Relaxed structures: LiCd

In LiCd, one Cd atom in 18 was replaced by Mg or Ga. All runs used one cell of 36 atoms, in which the atoms and the lattice relaxed.

LiCd (P-6m2), relaxed in PBE (VASP):
{"group": "P-6m2", "cell": {"a": 3.11, "c": 4.769}, "sites": [["Cd", "1d", "1/3", "2/3", 0.5], ["Li", "1a", 0, 0, 0]]}

Mg substituting for Cd in LiCd (P-6m2), 1 in 18, relaxed in PBE (VASP):
{"group": "P-6m2", "cell": {"a": 9.301, "c": 9.584}, "sites": [["Cd", "1b", 0, 0, 0.5], ["Cd", "1c", "1/3", "2/3", 0], ["Cd", "1d", "1/3", "2/3", 0.5], ["Cd", "1e", "2/3", "1/3", 0], ["Cd", "1f", "2/3", "1/3", 0.5], ["Cd", "6l", 0.3317, 0.0014, 0], ["Cd", "6m", 0.0008, 0.3352, 0.5], ["Li", "6n", 0.2215, 0.443, 0.249], ["Li", "6n", 0.2265, 0.1133, 0.255], ["Li", "6n", 0.5555, 0.1109, 0.2489], ["Mg", "1a", 0, 0, 0]]}

Ga substituting for Cd in LiCd (P-6m2), 1 in 18, relaxed in PBE (VASP):
{"group": "P-6m2", "cell": {"a": 9.294, "c": 9.512}, "sites": [["Cd", "1b", 0, 0, 0.5], ["Cd", "1c", "1/3", "2/3", 0], ["Cd", "1d", "1/3", "2/3", 0.5], ["Cd", "1e", "2/3", "1/3", 0], ["Cd", "1f", "2/3", "1/3", 0.5], ["Cd", "6l", 0.0003, 0.3327, 0], ["Cd", "6m", 0.3323, 0.0011, 0.5], ["Ga", "1a", 0, 0, 0], ["Li", "6n", 0.2153, 0.1076, 0.2449], ["Li", "6n", 0.2223, 0.4446, 0.251], ["Li", "6n", 0.5554, 0.1109, 0.2512]]}
